Monoclinic CdHg3F8 from first principles

CdHg3F8 was derived from CaF2 (Pnma) by replacing Ca by Hg, then replacing 25% of the Hg by Cd in an ordered pattern.

Method
r2SCAN: meta-GGA DFT (our DFT code), gave the structure
HSE06: hybrid DFT (our DFT code), at the r2SCAN geometry
PBEsol: plane-wave DFT (our DFT code), relaxed for itself

Computing times, on virtual CPUs of a shared AMD EPYC server
Method | k-points | One run
r2SCAN (our DFT code) | 5×7×4 | 86 s on 1 CPU
PBEsol (our DFT code) | 5×7×4 | 46 s on 1 CPU
TM (VASP) | 5×7×4 | not given
r2SCAN+SOC (our DFT code) | 5×7×4 | 2 min on 2 CPUs
HSE06 (our DFT code) | 3×4×2 | 61 s on 1 CPU
DD-PBE0 (our DFT code) | 3×4×2 | 74 s on 1 CPU
One run is the wall time to compute the 12-atom cell from scratch, at fixed geometry with those k-points, plus any analysis of its bands, orbitals and charges, which differs between methods. One run of DD-PBE0 (our DFT code) leaves out the run for its permittivity.

Spin-orbit coupling is left out of the properties listed below, though the crystal holds Hg.

Properties
Property | Method and value
Band gap (eV) | r2SCAN gives 1.78, HSE06 gives 3.11, PBEsol gives 1.05
Volume per atom (Å³) | r2SCAN gives 12.73, PBEsol gives 12.81
Mean static permittivity | r2SCAN gives 14.0
Bulk modulus (GPa) | PBEsol gives 59

In r2SCAN the gap is nearly direct; the valence edge is mainly F p and Hg d; the conduction edge is mainly Hg s. In GPAW, PBEsol gives a band gap of 1.15 eV (while in our DFT code it gives 1.05 eV). The hybrid DD-PBE0 in our DFT code disagrees on the band gap, giving 4.23 eV.

Stability
At 0 K, r2SCAN finds no imaginary vibration at the zone centre.

Structure
data_CdHg3F8
_symmetry_space_group_name_H-M 'Pm'
_symmetry_Int_Tables_number 6
_cell_length_a 5.944
_cell_length_b 3.631
_cell_length_c 7.075
_cell_angle_alpha 90
_cell_angle_beta 90.1
_cell_angle_gamma 90
loop_
_atom_site_label
_atom_site_fract_x
_atom_site_fract_y
_atom_site_fract_z
F1 0.8542 0 0.9156
F2 0.1387 0.5 0.077
F3 0.6465 0.5 0.4286
F4 0.3689 0 0.5793
F5 0.9795 0 0.3392
F6 0.0114 0.5 0.6605
F7 0.5193 0.5 0.8346
F8 0.4782 0 0.1697
Cd1 0.7592 0 0.6067
Hg1 0.2473 0.5 0.3895
Hg2 0.7428 0.5 0.1119
Hg3 0.2539 0 0.8875